RuNiSi4 (P4/mmm)

This crystal was built from RuCoSi4 (P4/mmm; itself made from CoSi2 by substitution) by replacing Co by Ni.

Structure relaxed by PBEsol in a DFT program. Relaxed separately: the machine-learned potential SevenNet-0 and r2SCAN.

Computing times, on virtual CPUs of a shared Intel Xeon (Granite Rapids) server
Method | k-points | One run
PBEsol | 10×10×7 | 39 s on 1 CPU
r2SCAN | 10×10×7 | 25 s on 1 CPU
SevenNet-0 | n/a | under 1 s on 1 CPU
One run is the wall time to compute the 6-atom cell from scratch, at fixed geometry with those k-points, plus any analysis of its bands, orbitals and charges, which differs between methods.

The density of states is a broadened average over interpolated bands, and can be 20% or more from the value at the Fermi level itself. The properties listed below are for a state with no moment on Ni.

data_RuNiSi4
_symmetry_space_group_name_H-M 'P4/mmm'
_symmetry_Int_Tables_number 123
_cell_length_a 3.84
_cell_length_b 3.84
_cell_length_c 5.643
_cell_angle_alpha 90
_cell_angle_beta 90
_cell_angle_gamma 90
loop_
_atom_site_label
_atom_site_fract_x
_atom_site_fract_y
_atom_site_fract_z
Si1 0 0.5 0.2634
Ni1 0.5 0.5 0.5
Ru1 0 0 0

Property | PBEsol | SevenNet-0 | r2SCAN
Formation energy (eV/atom) | −0.431 | −0.415 | −0.354
Volume per atom (Å³) | 13.87 | 14.27 | 13.86
Bulk modulus (GPa) | n/a | 139 | n/a
Density of states at E_F (states/eV per atom) | 0.35 | n/a | 0.34
Highest phonon at Γ (cm⁻¹) | 394 | 305 | n/a

It has no band gap in PBEsol.

At 0 K, PBEsol finds no imaginary vibration at the zone centre, though SevenNet-0 finds it unstable, with imaginary vibration in a supercell of 48 atoms (down to 104i cm⁻¹).